Relaxed structures: In3P2As

In In3P2As, every In atom was replaced by Al or Ga. Each began in the structure of In3P2As, and the atoms and the lattice relaxed within its symmetry.

In3P2As (C222), relaxed in r2SCAN (our DFT code):
{"group": "C222", "cell": {"a": 5.973, "b": 17.914, "c": 5.974}, "sites": [["As", "4h", 0, 0.3336, 0.5], ["In", "4k", 0.25, 0.25, 0.2393], ["In", "8l", 0.246, 0.0816, 0.7525], ["P", "2b", 0, 0.5, 0], ["P", "2d", 0, 0, 0.5], ["P", "4g", 0, 0.1652, 0]]}

In3P2As (C222), relaxed in PBEsol (our DFT code):
{"group": "C222", "cell": {"a": 5.946, "b": 17.833, "c": 5.948}, "sites": [["As", "4h", 0, 0.3336, 0.5], ["In", "4k", 0.25, 0.25, 0.2387], ["In", "8l", 0.2458, 0.0815, 0.7525], ["P", "2b", 0, 0.5, 0], ["P", "2d", 0, 0, 0.5], ["P", "4g", 0, 0.1651, 0]]}

In3P2As (C222), relaxed in LDA (Quantum ESPRESSO):
{"group": "C222", "cell": {"a": 5.889, "b": 17.662, "c": 5.891}, "sites": [["As", "4h", 0, 0.3336, 0.5], ["In", "4k", 0.25, 0.25, 0.2385], ["In", "8l", 0.2458, 0.0815, 0.7526], ["P", "2b", 0, 0.5, 0], ["P", "2d", 0, 0, 0.5], ["P", "4g", 0, 0.1651, 0]]}

In3P2As (C222), relaxed in r2SCAN+SOC (our DFT code):
{"group": "C222", "cell": {"a": 5.971, "b": 17.908, "c": 5.972}, "sites": [["As", "4h", 0, 0.3336, 0.5], ["In", "4k", 0.25, 0.25, 0.2393], ["In", "8l", 0.246, 0.0816, 0.7525], ["P", "2b", 0, 0.5, 0], ["P", "2d", 0, 0, 0.5], ["P", "4g", 0, 0.1653, 0]]}

Al3P2As (C222), relaxed in PBEsol (our DFT code):
{"group": "C222", "cell": {"a": 5.537, "b": 16.607, "c": 5.537}, "sites": [["Al", "4k", 0.25, 0.25, 0.2386], ["Al", "8l", 0.2455, 0.0814, 0.7528], ["As", "4h", 0, 0.3337, 0.5], ["P", "2b", 0, 0.5, 0], ["P", "2d", 0, 0, 0.5], ["P", "4g", 0, 0.1651, 0]]}

Al3P2As (C222), relaxed in LDA (Quantum ESPRESSO):
{"group": "C222", "cell": {"a": 5.499, "b": 16.493, "c": 5.499}, "sites": [["Al", "4k", 0.25, 0.25, 0.2385], ["Al", "8l", 0.2454, 0.0814, 0.7528], ["As", "4h", 0, 0.3337, 0.5], ["P", "2b", 0, 0.5, 0], ["P", "2d", 0, 0, 0.5], ["P", "4g", 0, 0.1651, 0]]}

Al3P2As (C222), relaxed in r2SCAN+SOC (our DFT code):
{"group": "C222", "cell": {"a": 5.544, "b": 16.628, "c": 5.544}, "sites": [["Al", "4k", 0.25, 0.25, 0.2393], ["Al", "8l", 0.2456, 0.0815, 0.7528], ["As", "4h", 0, 0.3338, 0.5], ["P", "2b", 0, 0.5, 0], ["P", "2d", 0, 0, 0.5], ["P", "4g", 0, 0.1653, 0]]}

Ga3P2As (C222), relaxed in r2SCAN (our DFT code):
{"group": "C222", "cell": {"a": 5.521, "b": 16.561, "c": 5.523}, "sites": [["As", "4h", 0, 0.3337, 0.5], ["Ga", "4k", 0.25, 0.25, 0.2384], ["Ga", "8l", 0.2453, 0.0815, 0.7527], ["P", "2b", 0, 0.5, 0], ["P", "2d", 0, 0, 0.5], ["P", "4g", 0, 0.1652, 0]]}

Ga3P2As (C222), relaxed in PBEsol (our DFT code):
{"group": "C222", "cell": {"a": 5.51, "b": 16.527, "c": 5.512}, "sites": [["As", "4h", 0, 0.3336, 0.5], ["Ga", "4k", 0.25, 0.25, 0.2377], ["Ga", "8l", 0.2452, 0.0814, 0.7527], ["P", "2b", 0, 0.5, 0], ["P", "2d", 0, 0, 0.5], ["P", "4g", 0, 0.1651, 0]]}

Ga3P2As (C222), relaxed in r2SCAN+SOC (our DFT code):
{"group": "C222", "cell": {"a": 5.521, "b": 16.561, "c": 5.523}, "sites": [["As", "4h", 0, 0.3337, 0.5], ["Ga", "4k", 0.25, 0.25, 0.2384], ["Ga", "8l", 0.2453, 0.0815, 0.7527], ["P", "2b", 0, 0.5, 0], ["P", "2d", 0, 0, 0.5], ["P", "4g", 0, 0.1652, 0]]}

Ga3P2As (C222), held on the lattice of In3P2As, relaxed in r2SCAN (our DFT code):
{"group": "C222", "cell": {"a": 5.973, "b": 17.915, "c": 5.975}, "sites": [["As", "4h", 0, 0.3339, 0.5], ["Ga", "4k", 0.25, 0.25, 0.2397], ["Ga", "8l", 0.2454, 0.0816, 0.7524], ["P", "2b", 0, 0.5, 0], ["P", "2d", 0, 0, 0.5], ["P", "4g", 0, 0.1655, 0]]}

Ga3P2As (C222), held on the lattice of In3P2As, relaxed in PBEsol (our DFT code):
{"group": "C222", "cell": {"a": 5.946, "b": 17.832, "c": 5.948}, "sites": [["As", "4h", 0, 0.3339, 0.5], ["Ga", "4k", 0.25, 0.25, 0.2392], ["Ga", "8l", 0.2452, 0.0815, 0.7526], ["P", "2b", 0, 0.5, 0], ["P", "2d", 0, 0, 0.5], ["P", "4g", 0, 0.1654, 0]]}

Ga3P2As (C222), held on the lattice of In3P2As, relaxed in r2SCAN+SOC (our DFT code):
{"group": "C222", "cell": {"a": 5.971, "b": 17.908, "c": 5.972}, "sites": [["As", "4h", 0, 0.3339, 0.5], ["Ga", "4k", 0.25, 0.25, 0.2397], ["Ga", "8l", 0.2454, 0.0816, 0.7524], ["P", "2b", 0, 0.5, 0], ["P", "2d", 0, 0, 0.5], ["P", "4g", 0, 0.1655, 0]]}
